Relaxed structures: TiNbAl2

In TiNbAl2, one Al atom in 18 (site 1 of 2) was replaced by Ga, Ge or Sn. All runs used one cell of 36 atoms, in which the atoms and the lattice relaxed.

Ga substituting for Al (site 1 of 2) in TiNbAl2 (I-4m2), 1 in 18, relaxed in r2SCAN:
{"group": "I-4m2", "cell": {"a": 11.602, "c": 8.788}, "sites": [["Al", "2d", 0, 0.5, 0.75], ["Al", "8g", 0.1673, 0.1673, 0], ["Al", "8h", 0.1668, 0.3332, 0.25], ["Al", "8i", 0, 0.1673, 0.7525], ["Al", "8i", 0, 0.3333, 0.4998], ["Ga", "2b", 0, 0, 0.5], ["Nb", "2c", 0, 0.5, 0.25], ["Nb", "8h", 0.1667, 0.3333, 0.75], ["Nb", "8i", 0, 0.1662, 0.2499], ["Ti", "2a", 0, 0, 0], ["Ti", "8g", 0.1655, 0.1655, 0.5], ["Ti", "8i", 0, 0.3337, 0.0004]]}

Ga substituting for Al (site 1 of 2) in TiNbAl2 (I-4m2), 1 in 18, relaxed in PBEsol:
{"group": "I-4m2", "cell": {"a": 11.538, "c": 8.738}, "sites": [["Al", "2c", 0, 0.5, 0.25], ["Al", "8g", 0.1672, 0.1672, 0.5], ["Al", "8h", 0.1668, 0.3332, 0.75], ["Al", "8i", 0, 0.1673, 0.252], ["Al", "8i", 0, 0.3333, 0.9999], ["Ga", "2a", 0, 0, 0], ["Nb", "2d", 0, 0.5, 0.75], ["Nb", "8h", 0.1666, 0.3334, 0.25], ["Nb", "8i", 0, 0.1661, 0.75], ["Ti", "2b", 0, 0, 0.5], ["Ti", "8g", 0.1655, 0.1655, 0], ["Ti", "8i", 0, 0.3336, 0.5004]]}

Ge substituting for Al (site 1 of 2) in TiNbAl2 (I-4m2), 1 in 18, relaxed in r2SCAN:
{"group": "I-4m2", "cell": {"a": 11.601, "c": 8.783}, "sites": [["Al", "2c", 0, 0.5, 0.25], ["Al", "8g", 0.1679, 0.1679, 0.5], ["Al", "8h", 0.167, 0.333, 0.75], ["Al", "8i", 0, 0.1689, 0.2562], ["Al", "8i", 0, 0.3338, 0.9998], ["Ge", "2a", 0, 0, 0], ["Nb", "2d", 0, 0.5, 0.75], ["Nb", "8h", 0.1666, 0.3334, 0.25], ["Nb", "8i", 0, 0.1643, 0.7509], ["Ti", "2b", 0, 0, 0.5], ["Ti", "8g", 0.1645, 0.1645, 0], ["Ti", "8i", 0, 0.3338, 0.501]]}

Ge substituting for Al (site 1 of 2) in TiNbAl2 (I-4m2), 1 in 18, relaxed in PBEsol:
{"group": "I-4m2", "cell": {"a": 11.537, "c": 8.735}, "sites": [["Al", "2d", 0, 0.5, 0.75], ["Al", "8g", 0.1678, 0.1678, 0], ["Al", "8h", 0.167, 0.333, 0.25], ["Al", "8i", 0, 0.1688, 0.7553], ["Al", "8i", 0, 0.3338, 0.4999], ["Ge", "2b", 0, 0, 0.5], ["Nb", "2c", 0, 0.5, 0.25], ["Nb", "8h", 0.1665, 0.3335, 0.75], ["Nb", "8i", 0, 0.1641, 0.251], ["Ti", "2a", 0, 0, 0], ["Ti", "8g", 0.1645, 0.1645, 0.5], ["Ti", "8i", 0, 0.3337, 0.0009]]}

Sn substituting for Al (site 1 of 2) in TiNbAl2 (I-4m2), 1 in 18, relaxed in r2SCAN:
{"group": "I-4m2", "cell": {"a": 11.653, "c": 8.81}, "sites": [["Al", "2c", 0, 0.5, 0.25], ["Al", "8g", 0.1661, 0.1661, 0.5], ["Al", "8h", 0.1666, 0.3334, 0.75], ["Al", "8i", 0, 0.1686, 0.2576], ["Al", "8i", 0, 0.3334, 0.9995], ["Nb", "2d", 0, 0.5, 0.75], ["Nb", "8h", 0.1669, 0.3331, 0.25], ["Nb", "8i", 0, 0.1673, 0.7484], ["Sn", "2a", 0, 0, 0], ["Ti", "2b", 0, 0, 0.5], ["Ti", "8g", 0.17, 0.17, 0], ["Ti", "8i", 0, 0.3342, 0.5013]]}

Sn substituting for Al (site 1 of 2) in TiNbAl2 (I-4m2), 1 in 18, relaxed in PBEsol:
{"group": "I-4m2", "cell": {"a": 11.586, "c": 8.764}, "sites": [["Al", "2c", 0, 0.5, 0.25], ["Al", "8g", 0.166, 0.166, 0.5], ["Al", "8h", 0.1666, 0.3334, 0.75], ["Al", "8i", 0, 0.1685, 0.2571], ["Al", "8i", 0, 0.3333, 0.9996], ["Nb", "2d", 0, 0.5, 0.75], ["Nb", "8h", 0.1669, 0.3331, 0.25], ["Nb", "8i", 0, 0.1672, 0.7485], ["Sn", "2a", 0, 0, 0], ["Ti", "2b", 0, 0, 0.5], ["Ti", "8g", 0.17, 0.17, 0], ["Ti", "8i", 0, 0.3341, 0.5012]]}
